Relaxed structures: Ta8Co

In Ta8Co, a fraction x of the Ta atoms was replaced by Nb. Every composition used one cell of 9 atoms with 8 of these sites, and the atoms and the lattice relaxed.

Ta5Nb3Co (Imm2), relaxed in PBEsol:
{"group": "Imm2", "cell": {"a": 3.282, "b": 9.597, "c": 9.568}, "sites": [["Co", "2a", 0, 0, 0.9978], ["Nb", "2a", 0, 0, 0.6706], ["Nb", "4d", 0, 0.3388, 0.6617], ["Ta", "2a", 0, 0, 0.3292], ["Ta", "4d", 0, 0.33, 0.0016], ["Ta", "4d", 0, 0.3391, 0.3379]]}

Ta5Nb3Co (Imm2), relaxed in HSE06:
{"group": "Imm2", "cell": {"a": 3.305, "b": 9.653, "c": 9.628}, "sites": [["Co", "2a", 0, 0, 0.9981], ["Nb", "2a", 0, 0, 0.6706], ["Nb", "4d", 0, 0.3392, 0.6613], ["Ta", "2a", 0, 0, 0.3287], ["Ta", "4d", 0, 0.3303, 0.0028], ["Ta", "4d", 0, 0.339, 0.3372]]}

Ta4Nb4Co (I4/mmm), relaxed in PBEsol:
{"group": "I4/mmm", "cell": {"a": 9.583, "c": 3.287}, "sites": [["Co", "2a", 0, 0, 0], ["Nb", "8h", 0.1619, 0.1619, 0.5], ["Ta", "8i", 0, 0.3293, 0]]}

Ta4Nb4Co (I4/mmm), relaxed in HSE06:
{"group": "I4/mmm", "cell": {"a": 9.632, "c": 3.314}, "sites": [["Co", "2a", 0, 0, 0], ["Nb", "8h", 0.1617, 0.1617, 0.5], ["Ta", "8i", 0, 0.3289, 0]]}

Ta2Nb6Co (Immm), relaxed in r2SCAN:
{"group": "Immm", "cell": {"a": 3.298, "b": 9.621, "c": 9.715}, "sites": [["Co", "2a", 0, 0, 0], ["Nb", "4g", 0, 0.328, 0], ["Nb", "8l", 0, 0.3377, 0.3398], ["Ta", "4i", 0, 0, 0.3298]]}

Ta2Nb6Co (Immm), relaxed in PBEsol:
{"group": "Immm", "cell": {"a": 3.268, "b": 9.549, "c": 9.64}, "sites": [["Co", "2a", 0, 0, 0], ["Nb", "4g", 0, 0.3281, 0], ["Nb", "8l", 0, 0.3376, 0.3396], ["Ta", "4i", 0, 0, 0.3299]]}

Ta2Nb6Co (Immm), relaxed in HSE06:
{"group": "Immm", "cell": {"a": 3.289, "b": 9.591, "c": 9.699}, "sites": [["Co", "2a", 0, 0, 0], ["Nb", "4g", 0, 0.3273, 0], ["Nb", "8l", 0, 0.3373, 0.3401], ["Ta", "4i", 0, 0, 0.33]]}

Nb8Co (I4/mmm), relaxed in HSE06:
{"group": "I4/mmm", "cell": {"a": 9.64, "c": 3.276}, "sites": [["Co", "2a", 0, 0, 0], ["Nb", "8h", 0.1609, 0.1609, 0.5], ["Nb", "8i", 0, 0.3285, 0]]}
